Relaxed structures from a DFT study of interstitial Cr in ZnInGaO4 (R3m)

They can include metastable forms and reference structures, such as a clean host or a free molecule. Learned potentials proposed many of the starting structures, and made any amorphous part.

A periodic cell (CrGa25In25O100Zn25, charge +4, atomic moments summing to 1.8 μB), relaxed in r2SCAN:
176
Lattice="-8.2766 -4.7785 8.5883 0 9.557 8.5883 -8.2766 4.7785 -8.5883" pbc="T T T"
Ga -9.943 3.827 -6.071
Ga -6.615 3.828 -6.07
Ga -8.28 6.699 -6.054
O -8.279 4.786 -5.928
O -9.998 3.779 -4.108
O -6.565 3.781 -4.108
O -8.284 6.713 -4.019
In -8.281 4.687 -3.259
In -13.261 1.907 -3.061
In -3.303 1.908 -3.059
In -10.018 7.668 -3.142
In -6.547 7.668 -3.141
In -9.958 1.894 -2.973
In -6.603 1.896 -2.974
In -11.638 4.754 -3.048
In -4.926 4.754 -3.044
In -8.281 10.568 -3.028
O -11.615 2.874 -1.97
O -8.28 2.903 -1.996
O -4.948 2.876 -1.968
O -9.908 5.757 -1.909
O -6.659 5.763 -1.905
O -8.272 8.466 -1.691
Zn -8.289 6.515 -1.094
Zn -13.261 0.005 -0.008
Zn -11.653 2.803 -0.008
Zn -4.908 2.801 -0.007
Zn -8.279 2.885 -0.019
Zn -9.943 0.014 0.056
Zn -6.614 0.012 0.052
Zn -10.173 5.577 0.141
Zn -6.389 5.576 0.137
Cr -8.277 8.695 0.245
O -9.944 1.963 0.547
O -6.615 1.958 0.548
O -8.279 4.919 0.451
O -9.778 7.718 0.451
O -6.769 7.734 0.471
O -8.282 10.448 0.468
O -13.301 1.904 0.577
O -3.26 1.9 0.574
O -11.762 4.712 0.608
O -4.799 4.711 0.605
O -8.284 8.639 2.318
O -8.278 2.945 2.428
O -9.973 5.766 2.366
O -6.583 5.764 2.365
O -11.549 8.573 2.418
O -5.003 8.577 2.43
Ga -11.586 -0.956 2.523
Ga -8.278 -0.952 2.518
Ga -4.97 -0.956 2.522
O -13.249 -0.008 2.516
O -9.934 0.022 2.474
O -6.622 0.021 2.477
O -3.308 -0.008 2.518
Ga -13.252 1.895 2.526
Ga -9.93 1.932 2.522
Ga -6.627 1.931 2.522
Ga -3.307 1.894 2.523
O -11.606 2.855 2.544
O -4.952 2.854 2.541
Ga -14.927 4.776 2.533
Ga -8.278 4.825 2.542
Ga -1.631 4.777 2.532
Ga -13.25 7.638 2.534
Ga -3.308 7.638 2.533
Ga -11.584 10.508 2.532
Ga -4.973 10.51 2.53
O -9.902 11.46 2.454
O -6.658 11.46 2.454
O -14.906 2.865 2.629
O -1.654 2.866 2.622
Ga -11.658 4.753 2.579
Ga -4.9 4.753 2.577
O -13.29 5.73 2.583
O -3.268 5.73 2.578
Ga -9.948 7.644 2.645
Ga -6.606 7.647 2.635
Ga -8.28 10.563 2.667
O -11.569 -0.963 4.464
O -8.281 -0.955 4.453
O -4.993 -0.963 4.463
O -13.222 1.868 4.495
O -9.904 1.926 4.461
O -6.654 1.926 4.462
O -3.342 1.869 4.493
O -14.948 4.795 4.537
O -11.557 4.799 4.49
O -8.279 4.841 4.455
O -4.999 4.797 4.491
O -1.613 4.794 4.537
O -13.212 7.673 4.479
O -9.887 7.658 4.514
O -6.676 7.658 4.506
O -3.343 7.667 4.479
O -11.565 10.489 4.469
O -8.281 10.474 4.539
O -4.995 10.495 4.467
In -8.28 -2.863 5.527
In -9.917 -0.002 5.532
In -6.643 -0.003 5.531
In -11.557 2.862 5.543
In -5.002 2.862 5.547
In -13.234 5.758 5.541
In -3.323 5.757 5.547
In -14.9 8.623 5.527
In -1.661 8.62 5.529
In -8.28 2.874 5.556
In -9.929 5.734 5.626
In -6.631 5.736 5.62
In -11.597 8.611 5.605
In -4.964 8.611 5.591
In -8.279 8.6 5.704
O -9.929 -1.912 6.594
O -6.633 -1.912 6.594
O -11.579 0.953 6.6
O -8.28 0.954 6.603
O -4.982 0.951 6.601
O -13.235 3.824 6.593
O -9.927 3.815 6.624
O -6.633 3.817 6.623
O -3.324 3.822 6.599
O -14.903 6.699 6.611
O -11.594 6.696 6.628
O -4.967 6.697 6.624
O -1.654 6.697 6.614
O -13.262 9.571 6.616
O -3.302 9.568 6.611
O -8.279 6.676 6.666
O -9.953 9.563 6.663
O -6.605 9.562 6.659
Zn -8.281 -4.747 8.53
Zn -9.914 -1.918 8.543
Zn -6.65 -1.92 8.542
Zn -13.157 3.871 8.542
Zn -11.483 0.948 8.552
Zn -8.278 0.948 8.56
Zn -5.077 0.947 8.551
Zn -9.922 3.807 8.602
Zn -6.64 3.812 8.598
Zn -3.406 3.87 8.552
Zn -11.571 6.706 8.605
Zn -8.279 6.681 8.647
Zn -4.988 6.706 8.599
Zn -14.825 6.763 8.554
Zn -1.737 6.763 8.557
Zn -3.301 9.56 8.572
O -11.606 2.837 9.148
O -4.959 2.836 9.148
O -13.259 5.737 9.141
O -9.948 5.715 9.144
O -6.609 5.716 9.145
O -3.304 5.738 9.142
O -11.615 8.612 9.147
O -8.278 8.61 9.139
O -4.944 8.609 9.147
O -8.281 -2.877 9.186
O -9.899 -0.034 9.168
O -6.66 -0.037 9.169
O -8.278 2.841 9.151
O -14.941 8.62 9.159
O -1.622 8.621 9.159
O -8.279 0.96 11.141
Ga -8.278 2.869 11.114
O -9.942 3.814 11.087
O -6.615 3.814 11.091
Ga -9.936 5.731 11.111
Ga -6.619 5.731 11.111
O -11.604 6.683 11.083
O -8.278 6.688 11.067
O -4.952 6.683 11.089
O -9.938 5.738 13.047
O -6.625 5.739 13.048
O -8.281 2.888 13.064
O -8.281 4.787 15.178

A periodic cell (CrGa25In25O100Zn25, charge +4, atomic moments summing to 1.8 μB), relaxed in r2SCAN:
176
Lattice="-8.2766 -4.7785 8.5883 0 9.557 8.5883 -8.2766 4.7785 -8.5883" pbc="T T T"
Ga -9.932 3.82 -6.066
Ga -6.625 3.825 -6.068
O -8.282 4.787 -6.088
Ga -8.293 6.686 -6.059
O -9.911 3.807 -4.118
O -6.622 3.821 -4.13
O -8.251 6.703 -4.112
In -9.92 1.897 -3.063
In -6.621 1.908 -3.064
In -3.329 1.897 -3.065
In -11.538 4.746 -3.06
In -8.261 4.769 -3.061
In -4.984 4.768 -3.061
In -9.917 7.646 -3.051
In -13.239 1.893 -3.043
In -6.624 7.639 -2.999
In -8.281 10.521 -2.976
O -11.591 2.874 -1.984
O -8.277 2.864 -2.002
O -4.973 2.86 -1.992
O -9.943 5.729 -1.986
O -6.625 5.722 -1.977
O -8.28 8.601 -1.973
Zn -8.263 2.857 -0.065
Zn -9.934 0.009 -0.015
Zn -6.624 0.026 -0.037
Zn -14.917 2.762 -0.041
Zn -11.586 2.783 -0.037
Zn -1.725 2.776 -0.046
Zn -4.992 2.853 -0.037
Zn -6.634 5.728 -0.014
Zn -3.402 5.723 -0.012
Zn -9.866 5.769 -0.04
Zn -8.259 8.612 0.003
Zn -4.963 8.591 0.042
Zn -11.507 8.663 -0.044
Zn -6.63 11.471 0.045
Cr -13.198 5.704 0.235
O -11.679 4.826 0.448
O -13.248 1.913 0.543
O -9.94 7.642 0.545
O -9.916 1.94 0.559
O -6.646 1.924 0.59
O -3.363 1.892 0.578
O -8.3 4.747 0.558
O -5.009 4.745 0.569
O -6.629 7.631 0.554
O -8.297 10.512 0.553
O -13.231 5.723 2.309
O -14.912 2.905 2.42
O -11.596 2.911 2.438
O -9.979 5.715 2.441
O -11.63 8.59 2.423
Ga -11.593 -0.958 2.52
Ga -8.298 -0.936 2.52
Ga -4.961 -0.929 2.531
O -13.245 0.014 2.494
O -9.946 0.015 2.502
Ga -13.251 1.914 2.524
Ga -9.951 1.909 2.502
Ga -6.622 1.91 2.527
Ga -3.334 1.89 2.53
Ga -8.288 4.793 2.502
Ga -4.996 4.785 2.52
O -6.645 5.736 2.501
O -3.341 5.73 2.526
Ga -9.942 7.647 2.524
Ga -6.625 7.65 2.52
Ga -3.297 7.642 2.514
O -8.293 8.591 2.495
O -4.954 8.59 2.474
Ga -11.594 10.524 2.53
Ga -8.282 10.51 2.52
Ga -4.965 10.51 2.516
O -9.944 11.464 2.5
O -6.625 11.468 2.484
O -6.628 0.008 2.596
O -3.31 -0.003 2.559
O -1.689 2.83 2.593
O -4.978 2.866 2.595
Ga -1.726 4.732 2.573
Ga -14.922 4.76 2.623
Ga -13.242 7.669 2.622
O -8.284 2.869 2.659
Ga -11.57 4.764 2.652
O -11.613 -0.97 4.461
O -8.335 -0.952 4.487
O -4.948 -0.918 4.532
O -13.257 1.944 4.461
O -10.023 1.879 4.464
O -3.34 1.869 4.533
O -14.875 4.815 4.497
O -11.633 4.801 4.528
O -5.002 4.823 4.487
O -1.638 4.797 4.486
O -8.296 4.87 4.464
O -13.266 7.602 4.496
O -9.97 7.638 4.461
O -6.623 7.671 4.461
O -3.288 7.664 4.455
O -11.592 10.48 4.475
O -8.278 10.509 4.458
O -4.97 10.512 4.451
O -6.613 1.903 4.558
In -8.374 2.921 5.279
In -8.308 -2.892 5.538
In -6.655 -0.077 5.458
In -9.989 -0.024 5.54
In -4.92 2.931 5.458
In -6.631 5.793 5.54
In -3.308 5.771 5.542
In -8.28 8.618 5.527
In -4.965 8.62 5.526
In -1.654 8.598 5.548
In -11.626 2.859 5.607
In -9.947 5.767 5.606
In -14.91 8.595 5.611
In -11.586 8.602 5.587
In -13.256 5.738 5.685
O -9.949 -1.922 6.595
O -6.639 -1.92 6.594
O -11.605 0.937 6.614
O -9.903 3.804 6.566
O -3.316 3.837 6.593
O -8.273 6.711 6.613
O -4.968 6.706 6.597
O -1.66 6.704 6.618
O -13.247 9.553 6.616
O -9.928 9.561 6.61
O -6.622 9.562 6.597
O -3.314 9.557 6.598
O -8.262 0.961 6.668
O -13.26 3.811 6.651
O -6.621 3.803 6.668
O -14.917 6.697 6.655
O -11.589 6.705 6.65
O -5.145 1.056 6.904
Zn -6.845 2.037 7.484
Zn -9.918 3.813 8.542
Zn -4.922 6.792 8.548
Zn -11.579 6.689 8.629
Zn -1.659 6.706 8.593
Zn -8.314 6.772 8.575
Zn -13.246 9.528 8.593
Zn -0.02 9.547 8.592
Zn -3.318 9.559 8.555
Zn -8.534 0.811 8.731
Zn -6.626 4.114 8.73
O -8.162 2.798 9.022
O -8.312 -2.846 9.144
O -6.504 0.084 9.057
O -4.982 2.715 9.059
O -11.551 2.845 9.125
O -13.241 5.732 9.137
O -9.896 5.712 9.125
O -3.347 5.747 9.142
O -14.912 8.616 9.141
O -11.579 8.611 9.143
O -1.68 8.612 9.149
O -10.088 -0.12 9.188
O -6.6 5.926 9.185
O -8.271 8.652 9.159
O -4.978 8.656 9.166
O -6.588 3.849 10.95
O -8.286 0.909 10.95
O -9.873 3.786 11.016
Ga -8.247 2.846 11.12
Ga -9.924 5.72 11.101
O -11.574 6.681 11.064
O -8.289 6.714 11.116
Ga -6.618 5.812 11.161
O -4.953 6.732 11.16
O -8.229 2.836 13.034
O -9.938 5.7 13.042
O -6.628 5.704 13.073
O -8.293 4.773 15.204

A periodic cell (CrGa9In9O36Zn9, charge +6), relaxed in r2SCAN:
64
Lattice="-4.966 -8.6013 0 4.966 -8.6013 0 -1.6553 -4.7785 8.5883" pbc="T T T"
Zn 0.051 -11.511 0.008
Cr -4.911 -8.645 0.037
Zn 1.649 -2.931 0
Zn -3.131 -5.722 0.077
Zn -1.586 -3.038 0.078
Zn -1.602 -14.079 0.194
Zn 1.447 -8.801 0.191
O -3.498 -9.458 0.273
O 0.07 -15.614 0.412
O 3.611 -9.473 0.412
O 1.802 -6.79 0.463
O 1.659 -12.437 0.625
O -1.532 -6.723 0.582
O 0.076 -3.93 0.582
O -1.628 -12.267 0.655
O -0.137 -9.679 0.655
O -1.506 -14.387 2.318
O 1.762 -8.725 2.316
O 0.072 -17.258 2.362
O 1.656 -14.412 2.441
O 3.366 -11.447 2.443
O -3.31 -11.389 2.461
O -1.734 -8.66 2.466
Ga 1.776 -6.773 2.507
Ga -1.587 -6.736 2.543
Ga 0.062 -3.877 2.543
Ga 1.701 -12.463 2.566
Ga -1.654 -12.416 2.576
Ga -0.018 -9.582 2.576
O 0.123 -5.817 2.57
Ga 0.059 -15.352 2.729
Ga 3.38 -9.595 2.734
O 0.043 -11.506 2.772
Ga -3.291 -9.582 2.879
O -3.135 -15.407 4.418
O -1.731 -12.567 4.478
O -4.939 -12.472 4.511
O 0.076 -9.44 4.479
O -1.61 -6.708 4.512
O -1.571 -18.135 4.577
O 0.012 -15.397 4.574
O 1.774 -12.505 4.565
O -3.296 -9.579 4.706
In -0.046 -11.456 5.149
In 0.157 -5.836 5.355
In 1.677 -14.472 5.501
In 3.43 -11.437 5.502
In -1.63 -14.4 5.638
In 1.714 -8.61 5.642
In -3.269 -11.537 5.707
In -1.585 -8.622 5.707
In 0.053 -17.247 5.813
O -3.322 -13.478 6.638
O -1.484 -10.624 6.563
O 0.068 -7.603 6.641
O -1.626 -16.273 6.685
O 0.082 -13.508 6.724
O -4.946 -10.608 6.735
O 1.799 -10.537 6.726
O -3.23 -7.632 6.734
O -1.799 -4.709 6.937
Zn 1.243 -12.197 7.431
Zn -1.552 -10.583 8.53
Zn -3.268 -13.361 8.583

A periodic cell (CrGa9In9O36Zn9, charge +3, atomic moments summing to 2.7 μB), relaxed in r2SCAN:
64
Lattice="-4.966 -8.6013 0 4.966 -8.6013 0 -1.6553 -4.7785 8.5883" pbc="T T T"
Zn -0.013 -17.134 0.028
Zn -1.668 -14.285 0.004
Zn 1.632 -14.292 0.041
Zn -3.261 -11.427 0.048
Zn 3.279 -11.425 0.031
Zn -1.855 -8.712 0.218
Zn 1.842 -8.701 0.209
Cr -0.024 -5.547 0.317
O -0.003 -9.473 0.537
O -1.54 -6.727 0.499
O 1.542 -6.663 0.543
O -0.044 -15.249 0.598
O -1.639 -12.391 0.611
O 1.643 -12.372 0.588
O 0.023 -3.699 0.603
O -3.447 -9.582 0.668
O 3.424 -9.578 0.666
O -0.025 -5.652 2.348
O 1.694 -14.327 2.422
O -1.679 -8.578 2.474
O 1.67 -8.571 2.48
O 0 -17.151 2.644
Ga 0.01 -15.255 2.554
O -1.682 -14.308 2.589
Ga -1.645 -12.377 2.567
Ga 1.663 -12.399 2.554
O -3.308 -11.437 2.611
O 0.011 -11.408 2.581
O 3.313 -11.442 2.569
Ga -3.348 -9.527 2.638
Ga -0.005 -9.509 2.574
Ga 3.342 -9.536 2.637
Ga -1.668 -6.681 2.625
Ga 1.647 -6.667 2.588
Ga -0.004 -3.726 2.648
O -3.408 -15.25 4.495
O 0.056 -15.217 4.507
O -1.655 -12.357 4.549
O 1.665 -12.442 4.506
O -0.038 -9.471 4.527
O -1.626 -6.652 4.518
O -1.678 -18.127 4.554
O -4.974 -12.446 4.554
O -3.259 -9.505 4.574
In -1.666 -14.355 5.398
In -3.362 -11.403 5.529
In 0.052 -11.4 5.461
In -0.003 -17.153 5.599
In 1.662 -14.298 5.614
In 3.294 -11.435 5.618
In 1.643 -8.563 5.626
In -1.652 -8.547 5.662
In -0.018 -5.704 5.668
O -1.668 -16.163 6.606
O 1.614 -10.487 6.641
O -3.238 -13.318 6.713
O -0.084 -13.288 6.719
O -4.966 -10.481 6.658
O -3.315 -7.59 6.664
O 0.001 -7.603 6.686
O -1.672 -4.74 6.667
O -1.658 -10.543 6.875
Zn -1.66 -12.482 7.608
Zn -1.65 -16.206 8.571

A periodic cell (CrGa25In25O100Zn25, charge +3, atomic moments summing to 2.7 μB), relaxed in r2SCAN:
176
Lattice="-8.2766 -4.7785 8.5883 0 9.557 8.5883 -8.2766 4.7785 -8.5883" pbc="T T T"
O -8.337 4.749 -6.176
Ga -6.634 3.823 -6.061
Ga -8.286 6.687 -6.062
Ga -9.961 3.812 -6.038
O -9.967 3.812 -4.122
O -6.65 3.846 -4.114
O -8.276 6.664 -4.115
In -3.312 1.975 -3.063
In -4.972 4.804 -3.055
In -6.608 7.64 -3.055
In -8.226 10.489 -3.067
In -13.239 1.921 -2.983
In -9.94 1.921 -2.984
In -6.628 1.936 -3.024
In -11.589 4.778 -2.982
In -8.285 4.781 -3.014
In -9.92 7.639 -3.027
O -8.277 2.879 -1.962
O -4.955 2.874 -1.983
O -9.929 5.741 -1.963
O -6.62 5.743 -1.977
O -8.273 8.619 -1.984
O -11.59 2.873 -1.946
Zn -13.255 0.003 0.013
Zn -9.928 0.003 0.015
Zn -11.589 2.871 0.03
Zn -8.273 2.871 0.014
Zn -5.025 2.967 -0.029
Zn -9.936 5.747 0.012
Zn -6.625 5.738 -0.016
Zn -8.228 8.511 -0.029
Zn -3.318 0.373 0.16
Zn -9.611 11.292 0.157
O -13.255 1.912 0.553
O -9.923 1.912 0.555
O -6.588 1.906 0.551
O -3.314 2.166 0.618
O -11.589 4.794 0.553
O -8.273 4.789 0.558
O -4.963 4.831 0.577
O -6.584 7.633 0.576
O -9.929 7.689 0.551
O -8.063 10.391 0.62
O -6.562 -0.03 2.402
O -3.312 0.06 2.4
O -11.588 8.676 2.409
O -9.885 11.448 2.403
Ga -8.267 -0.956 2.527
Ga -11.589 -0.941 2.521
O -13.26 -0.001 2.494
O -9.917 -0.001 2.495
Ga -13.245 1.914 2.521
Ga -9.931 1.914 2.521
Ga -6.614 1.909 2.527
O -14.91 2.861 2.492
O -11.588 2.872 2.487
O -8.265 2.862 2.496
Ga -14.889 4.778 2.52
Ga -11.587 4.784 2.521
Ga -8.286 4.779 2.521
Ga -4.979 4.802 2.53
Ga -1.642 4.801 2.53
O -6.632 5.734 2.539
O -13.239 5.755 2.492
O -9.935 5.755 2.494
Ga -6.614 7.631 2.531
Ga -13.24 7.661 2.527
Ga -9.936 7.661 2.527
Ga -3.311 7.65 2.53
Ga -4.945 10.519 2.531
Ga -11.587 10.552 2.55
Ga -4.937 -0.967 2.554
Ga -3.312 2.009 2.598
O -4.986 2.904 2.575
O -1.638 2.904 2.577
O -3.31 5.734 2.582
O -8.26 8.573 2.574
O -4.971 8.608 2.583
Ga -8.199 10.471 2.599
O -6.586 11.472 2.574
O -4.937 -0.967 4.468
O -11.589 -0.915 4.468
O -8.25 -0.931 4.473
O -13.239 1.921 4.464
O -9.939 1.921 4.465
O -6.625 1.883 4.473
O -3.313 1.907 4.509
O -14.868 4.768 4.467
O -11.589 4.779 4.465
O -8.308 4.768 4.469
O -5.003 4.81 4.516
O -1.621 4.81 4.516
O -6.62 7.61 4.517
O -13.214 7.666 4.473
O -9.963 7.666 4.474
O -3.311 7.652 4.503
O -8.287 10.523 4.511
O -4.93 10.537 4.517
O -11.59 10.556 4.466
In -9.93 0.024 5.533
In -11.59 2.874 5.546
In -8.292 2.861 5.533
In -13.226 5.735 5.534
In -9.953 5.735 5.534
In -6.674 5.711 5.526
In -3.312 5.697 5.46
In -5.006 8.629 5.461
In -1.619 8.629 5.46
In -8.274 -2.843 5.561
In -6.617 0.002 5.578
In -4.982 2.861 5.561
In -14.881 8.602 5.561
In -11.589 8.616 5.576
In -8.297 8.603 5.565
O -9.944 -1.905 6.605
O -6.626 -1.902 6.626
O -11.588 0.962 6.607
O -8.282 0.963 6.612
O -4.973 0.962 6.627
O -13.245 3.83 6.607
O -9.934 3.829 6.608
O -6.629 3.838 6.606
O -3.312 3.843 6.601
O -14.907 6.686 6.604
O -11.59 6.693 6.613
O -8.273 6.685 6.607
O -13.243 9.56 6.626
O -9.937 9.56 6.627
O -6.612 9.557 6.605
O -4.776 6.805 6.77
O -1.845 6.807 6.771
O -3.31 9.345 6.769
Cr -3.311 7.652 7.841
Zn -6.631 -1.91 8.602
Zn -9.88 -1.815 8.558
Zn -11.587 0.981 8.566
Zn -8.275 0.959 8.572
Zn -4.966 0.968 8.602
Zn -6.674 3.733 8.559
Zn -13.23 3.821 8.564
Zn -9.946 3.82 8.566
Zn -3.312 3.854 8.566
Zn -14.793 6.696 8.559
Zn -11.589 6.701 8.575
Zn -8.386 6.695 8.561
Zn -0.024 9.549 8.567
Zn -6.606 9.551 8.573
Zn -5.286 6.515 8.749
O -3.31 5.932 9.014
O -4.8 8.511 9.01
O -1.823 8.512 9.015
O -8.317 -2.876 9.139
O -6.628 0.009 9.145
O -4.974 2.911 9.14
O -14.932 8.581 9.139
O -11.591 8.604 9.146
O -8.252 8.58 9.14
O -9.935 0.049 9.164
O -11.589 2.875 9.175
O -8.317 2.852 9.166
O -6.837 5.614 9.205
O -13.208 5.716 9.165
O -9.972 5.714 9.166
O -5.013 6.669 10.988
O -8.266 0.954 11.128
Ga -8.285 2.852 11.119
Ga -9.955 5.74 11.12
O -11.588 6.706 11.127
O -9.928 3.829 11.171
O -6.64 3.796 11.164
Ga -6.7 5.693 11.185
O -8.314 6.693 11.163
O -8.282 2.83 13.104
O -6.614 5.746 13.096
O -9.973 5.758 13.104
O -8.289 4.778 15.189

A periodic cell (CrGa9In9O36Zn9, charge +3, atomic moments summing to 2.7 μB), relaxed in r2SCAN:
64
Lattice="-4.966 -8.6013 0 4.966 -8.6013 0 -1.6553 -4.7785 8.5883" pbc="T T T"
Zn -1.364 -14.498 0.134
Zn -3.307 -11.139 0.131
Zn -0.286 -5.901 0.125
O -1.82 -12.522 0.4
O 1.658 -6.509 0.403
O 0.156 -3.914 0.39
O 1.655 -12.434 0.522
O -0.004 -9.551 0.534
O 3.307 -9.552 0.527
O 0.162 -15.383 0.648
O -3.312 -9.367 0.624
O -1.821 -6.781 0.631
O -1.637 -14.346 2.426
O -0.05 -11.505 2.398
O 3.359 -11.496 2.381
O -3.31 -11.441 2.399
O 1.661 -8.542 2.421
O -0.022 -5.748 2.4
Ga -1.689 -12.442 2.516
Ga 1.661 -12.422 2.487
Ga -0.002 -9.555 2.489
Ga 3.31 -9.563 2.494
Ga 1.654 -6.653 2.513
Ga 0.026 -3.838 2.503
O -0.017 -17.216 2.591
Ga 0.038 -15.312 2.614
O 1.659 -14.314 2.613
Ga -3.322 -9.517 2.588
O -1.652 -8.603 2.628
Ga -1.693 -6.699 2.591
O -4.95 -12.438 4.432
O 0.032 -9.583 4.435
O -1.681 -18.219 4.462
O -3.344 -15.251 4.467
O -0.013 -15.286 4.522
O -1.702 -12.416 4.463
O 1.69 -12.372 4.453
O -3.316 -9.617 4.517
O -1.605 -6.654 4.518
In 0 -11.511 5.426
In -1.678 -8.588 5.422
In 1.692 -8.579 5.419
In -3.334 -11.493 5.541
In 3.33 -11.481 5.511
In -0.018 -17.207 5.574
In -1.661 -14.339 5.586
In 1.651 -14.323 5.57
In 0.01 -5.706 5.553
O -1.695 -16.265 6.598
O -3.321 -13.368 6.613
O -0.006 -13.34 6.59
O -4.98 -10.537 6.595
O -3.289 -7.659 6.581
O -1.646 -4.755 6.595
O -1.47 -10.409 6.717
O 1.47 -10.406 6.73
O 0.002 -7.859 6.715
Cr 0.005 -9.558 7.784
Zn -0.01 -19.09 8.545
Zn -3.302 -7.651 8.54
Zn -1.673 -16.264 8.56
Zn -3.288 -13.389 8.559
Zn 0.002 -13.356 8.551
Zn 3.277 -13.386 8.554

A periodic cell (CrGa9In9O36Zn9, charge +6), relaxed in HSE06:
64
Lattice="-4.966 -8.6013 0 4.966 -8.6013 0 -1.6553 -4.7785 8.5883" pbc="T T T"
Zn 0.048 -11.509 0.039
Zn -3.146 -5.754 0.071
Zn -1.567 -3.019 0.072
Zn -1.472 -14.284 0.203
Zn 1.691 -8.805 0.203
Zn -0.039 -5.725 0.17
O 0.092 -15.691 0.294
O -3.514 -9.45 0.272
O 3.692 -9.457 0.293
O 1.699 -12.463 0.6
O -1.612 -12.405 0.611
O -0.006 -9.623 0.612
O -1.585 -6.76 0.633
O 1.715 -6.738 0.576
O 0.083 -3.869 0.632
O -1.479 -14.455 2.338
O 1.837 -8.713 2.338
O 1.63 -14.441 2.434
O 3.378 -11.412 2.433
O 0.071 -17.257 2.507
Ga -1.668 -12.475 2.506
Ga 1.756 -12.494 2.507
O -3.28 -11.398 2.471
Ga 0.027 -9.539 2.507
O -1.712 -8.681 2.474
O 0.056 -11.513 2.638
Ga -1.621 -6.759 2.598
Ga 1.768 -6.767 2.571
O 0.088 -5.797 2.598
Ga 0.066 -3.837 2.597
Ga 0.068 -15.384 2.841
Ga 3.414 -9.589 2.842
Ga -3.279 -9.588 2.886
O -1.712 -12.577 4.427
O 0.095 -9.45 4.427
O -3.137 -15.404 4.465
O 1.802 -12.521 4.495
O -4.953 -12.447 4.541
O -1.639 -6.707 4.542
O -1.583 -18.17 4.668
O 0.035 -15.368 4.667
O -3.258 -9.6 4.725
In 0.003 -11.482 4.803
In 0.15 -5.833 5.359
In 1.675 -14.413 5.603
In 3.378 -11.466 5.604
In -1.608 -14.392 5.692
In -3.259 -11.544 5.678
In -1.575 -8.626 5.679
In 1.717 -8.633 5.694
In 0.067 -17.254 5.837
O -3.298 -13.46 6.622
O -1.468 -10.632 6.615
O 0.066 -7.633 6.623
O -1.618 -16.28 6.709
O 0.089 -13.443 6.743
O -4.923 -10.616 6.731
O 1.744 -10.577 6.744
O -3.211 -7.649 6.731
O -1.592 -4.827 6.782
Zn 0.136 -11.559 7.247
Cr -1.567 -4.842 8.447
Zn -3.193 -13.366 8.561
Zn 0.036 -7.773 8.563

A periodic cell (CrGa9In9O36Zn9, charge +5, net moment 1 μB), relaxed in HSE06:
64
Lattice="-4.966 -8.6013 0 4.966 -8.6013 0 -1.6553 -4.7785 8.5883" pbc="T T T"
Zn -3.167 -5.741 0.056
Zn -1.591 -3.01 0.058
Zn -1.581 -14.113 0.19
O -3.473 -9.475 0.248
Zn 1.472 -8.783 0.185
Cr -4.883 -8.662 0.179
O 0.027 -15.546 0.491
O 3.534 -9.462 0.484
O 1.819 -6.797 0.462
O 1.667 -12.447 0.619
O -1.554 -6.726 0.584
O 0.07 -3.913 0.584
O -1.619 -12.298 0.651
O -0.107 -9.672 0.652
O 0.103 -17.276 2.342
O -1.538 -14.373 2.371
O 1.734 -8.704 2.369
O 1.679 -14.4 2.469
O 3.366 -11.472 2.461
O -3.299 -11.404 2.481
O -1.717 -8.662 2.483
Ga 1.763 -6.765 2.521
Ga -1.588 -6.735 2.547
O 0.115 -5.813 2.53
Ga 0.062 -3.875 2.547
Ga 1.704 -12.466 2.569
Ga -1.64 -12.415 2.585
Ga -0.012 -9.594 2.587
Ga 0.065 -15.335 2.672
O 0.049 -11.509 2.741
Ga 3.369 -9.608 2.674
Ga -3.269 -9.594 2.872
O -3.164 -15.39 4.435
O -1.571 -18.153 4.539
O 0.027 -15.389 4.538
O -4.944 -12.487 4.521
O -1.708 -12.534 4.489
O 0.058 -9.475 4.491
O -1.599 -6.698 4.524
O 1.765 -12.498 4.56
O -3.296 -9.578 4.69
In -0.033 -11.462 5.235
In 0.148 -5.831 5.404
In 1.686 -14.45 5.514
In 3.416 -11.456 5.517
In -1.618 -14.395 5.596
In 1.715 -8.623 5.601
In -3.274 -11.534 5.685
In -1.591 -8.618 5.687
In 0.043 -17.24 5.763
O -3.3 -13.471 6.617
O -1.53 -10.597 6.575
O 0.075 -7.626 6.619
O -1.629 -16.273 6.653
O 0.063 -13.439 6.676
O -4.945 -10.587 6.698
O 1.732 -10.557 6.68
O -3.246 -7.641 6.699
O 3.105 -13.271 6.984
Zn 1.379 -12.279 7.473
Zn -1.552 -10.584 8.546
Zn -1.602 -16.291 8.582
Zn -3.234 -13.354 8.561
Zn 0.006 -7.749 8.562

A periodic cell (CrGa9In9O36Zn9, charge +4, net moment 2 μB), relaxed in HSE06:
64
Lattice="-4.966 -8.6013 0 4.966 -8.6013 0 -1.6553 -4.7785 8.5883" pbc="T T T"
Zn -0.01 -17.14 0.029
Zn 1.576 -14.234 0.023
Zn 3.259 -11.44 0.012
Zn -3.275 -11.445 0.056
Zn -1.854 -8.701 0.22
Zn 1.857 -8.725 0.199
Cr 0.003 -5.621 0.309
O 0.001 -9.419 0.521
O -1.473 -6.588 0.477
O 1.512 -6.563 0.538
O -0.04 -15.252 0.602
O -1.638 -12.376 0.616
O 1.622 -12.344 0.596
O -0.013 -3.885 0.551
O -3.435 -9.592 0.666
O 3.43 -9.6 0.669
O 1.701 -14.322 2.417
O -1.685 -8.533 2.43
O 1.677 -8.544 2.449
O -0.016 -5.679 2.354
Ga 0.014 -15.257 2.555
O -1.683 -14.305 2.595
Ga -1.654 -12.371 2.57
Ga 1.658 -12.385 2.551
O -3.343 -11.458 2.568
O 3.337 -11.462 2.555
O -0.003 -11.384 2.588
Ga -3.347 -9.534 2.636
Ga -0.007 -9.486 2.579
Ga 3.355 -9.544 2.638
Ga 1.661 -6.66 2.646
O 0.01 -17.154 2.651
Ga -1.677 -6.657 2.69
Ga -0.012 -3.764 2.702
O -1.684 -18.132 4.545
O -3.406 -15.246 4.531
O 0.063 -15.217 4.505
O 1.665 -12.438 4.498
O -0.048 -9.465 4.53
O -4.972 -12.457 4.583
O -1.67 -12.354 4.568
O -3.241 -9.527 4.572
O -1.624 -6.65 4.551
In -1.657 -14.365 5.387
In 0.061 -11.404 5.439
In -0.007 -17.157 5.58
In 1.665 -14.298 5.615
In -3.38 -11.405 5.551
In 3.291 -11.435 5.617
In 1.645 -8.565 5.633
In -1.654 -8.546 5.66
In -0.023 -5.71 5.699
O -1.663 -16.164 6.594
O -4.978 -10.467 6.648
O 1.614 -10.487 6.624
O -3.316 -7.606 6.65
O -3.262 -13.307 6.737
O -0.051 -13.292 6.72
O -0.011 -7.619 6.693
O -1.68 -4.736 6.666
O -1.646 -10.59 6.941
Zn -1.647 -12.549 7.539
Zn -3.274 -19.025 8.57
Zn -1.665 -16.17 8.563
